Ge2PtS4Se2 (P-3m1)

This crystal was built from Sn2PtS4Se2 (P-3m1; itself made from SnS2 by substitution) by replacing Sn by Ge.

Method
VASP relaxed the cell in rev-vdW-DF2, with PBE PAW potentials (S, Ge_d, Se, Pt), a 500 eV cutoff, Gaussian smearing of 0.1 eV. A copy was also relaxed with LDA (GPAW).

Computing times, on virtual CPUs of a shared server
Method | k-points | One run
rev-vdW-DF2 (VASP) | 9×9×2 | not given
LDA (GPAW) | 9×9×2 | 68 s on 2 CPUs
r2SCAN+rVV10 (VASP) | 9×9×2 | not given
One run is the wall time to compute the 9-atom cell from scratch, at fixed geometry with those k-points, plus any analysis of its bands, orbitals and charges, which differs between methods.

The formation energy's elemental references include the S8 molecule.

Structure
The crystal is trigonal (P-3m1). Its primitive cell in POSCAR format:
Ge2PtS4Se2
1.0
3.5574 0 0
-1.7787 3.0808 0
0 0 16.656
S Se Ge Pt
4 2 2 1
Direct
0.3333 0.6667 0.0743
0.6667 0.3333 0.233
0.3333 0.6667 0.767
0.6667 0.3333 0.9257
0.3333 0.6667 0.4077
0.6667 0.3333 0.5923
0 0 0.3159
0 0 0.6841
0 0 0

Ge has 3 S at 2.48 and 3 Se at 2.56 Å; Pt has 6 S at 2.40 Å.

Properties
Formation energy (eV/atom): rev-vdW-DF2 gives −0.298
Volume per atom (Å³): rev-vdW-DF2 gives 20.28, LDA gives 18.80

It has no band gap in rev-vdW-DF2.